Relaxed structures: Ti3Sn

Films of Ti3Sn with (110) faces were cut to different thicknesses. Each has the bulk's composition, and bare surfaces. The in-plane lattice was held at the bulk's, and all atoms relaxed.

The (110) surface of Ti3Sn (Cmcm), 5.0 Å film, relaxed in r2SCAN:
8
Lattice="4.7355 0 0 0 5.9784 0 0 0 16.3211" pbc="T T F"
Sn 1.184 5.753 6.342
Ti 1.184 2.764 7.13
Ti 3.552 1.075 7.29
Ti 3.552 4.452 7.29
Ti 1.184 1.075 9.031
Ti 1.184 4.452 9.031
Ti 3.552 2.764 9.191
Sn 3.552 5.753 9.979

The (110) surface of Ti3Sn (Cmcm), 5.0 Å film, relaxed in PBEsol:
8
Lattice="4.6917 0 0 0 5.9211 0 0 0 16.3211" pbc="T T F"
Sn 1.173 5.698 6.382
Ti 1.173 2.737 6.834
Ti 3.519 1.165 7.322
Ti 3.519 4.309 7.322
Ti 1.173 1.165 8.999
Ti 1.173 4.309 8.999
Ti 3.519 2.737 9.487
Sn 3.519 5.698 9.939

The (110) surface of Ti3Sn (Cmcm), 10.0 Å film, relaxed in r2SCAN:
16
Lattice="4.7355 0 0 0 5.9784 0 0 0 21.3132" pbc="T T F"
Sn 1.184 5.64 6.363
Ti 1.184 2.651 7.024
Ti 3.552 1.025 7.332
Ti 3.552 4.276 7.332
Ti 1.184 1.04 9.063
Ti 1.184 4.261 9.063
Ti 3.552 2.651 9.549
Sn 3.552 5.64 9.879
Sn 1.184 2.651 11.434
Ti 1.184 5.64 11.764
Ti 3.552 4.029 12.25
Ti 3.552 1.272 12.25
Ti 1.184 1.287 13.982
Ti 1.184 4.015 13.981
Ti 3.552 5.64 14.289
Sn 3.552 2.651 14.95

The (110) surface of Ti3Sn (Cmcm), 10.0 Å film, relaxed in PBEsol:
16
Lattice="4.6917 0 0 0 5.9211 0 0 0 21.3132" pbc="T T F"
Sn 1.173 5.586 6.386
Ti 1.173 2.626 7.032
Ti 3.519 1.019 7.36
Ti 3.519 4.232 7.36
Ti 1.173 1.037 9.065
Ti 1.173 4.214 9.066
Ti 3.519 2.625 9.559
Sn 3.519 5.586 9.891
Sn 1.173 2.625 11.422
Ti 1.173 5.586 11.754
Ti 3.519 1.254 12.248
Ti 3.519 3.997 12.248
Ti 1.173 1.271 13.953
Ti 1.173 3.979 13.954
Ti 3.519 5.586 14.282
Sn 3.519 2.625 14.927

The (110) surface of Ti3Sn (Cmcm), 15.0 Å film, relaxed in r2SCAN:
24
Lattice="4.7355 0 0 0 5.9784 0 0 0 26.3053" pbc="T T F"
Sn 1.184 5.577 6.366
Ti 1.184 2.585 6.964
Ti 3.552 0.982 7.326
Ti 3.552 4.196 7.321
Ti 1.184 0.984 9.057
Ti 1.184 4.178 9.057
Ti 3.552 2.593 9.577
Sn 3.552 5.574 9.867
Sn 1.184 2.563 11.452
Ti 1.184 5.53 11.688
Ti 3.552 1.158 12.283
Ti 3.552 4.029 12.29
Ti 1.184 1.047 14.015
Ti 1.184 3.917 14.022
Ti 3.552 5.524 14.617
Sn 3.552 2.513 14.853
Sn 1.184 5.48 16.438
Ti 1.184 2.483 16.728
Ti 3.552 0.898 17.249
Ti 3.552 4.091 17.248
Ti 1.184 0.88 18.984
Ti 1.184 4.093 18.98
Ti 3.552 2.49 19.342
Sn 3.552 5.477 19.94

The (110) surface of Ti3Sn (Cmcm), 15.0 Å film, relaxed in PBEsol:
24
Lattice="4.6917 0 0 0 5.9211 0 0 0 26.3053" pbc="T T F"
Sn 1.173 5.667 6.391
Ti 1.173 2.68 6.748
Ti 3.519 1.267 7.35
Ti 3.519 4.285 7.319
Ti 1.173 1.086 9.034
Ti 1.173 4.108 9.028
Ti 3.519 2.694 9.689
Sn 3.519 5.61 9.837
Sn 1.173 2.567 11.481
Ti 1.173 5.483 11.605
Ti 3.519 1.16 12.28
Ti 3.519 4.106 12.305
Ti 1.173 0.921 14
Ti 1.173 3.867 14.025
Ti 3.519 5.465 14.7
Sn 3.519 2.461 14.824
Sn 1.173 5.338 16.468
Ti 1.173 2.334 16.616
Ti 3.519 0.919 17.277
Ti 3.519 3.941 17.271
Ti 1.173 0.743 18.986
Ti 1.173 3.76 18.956
Ti 3.519 2.347 19.557
Sn 3.519 5.282 19.914
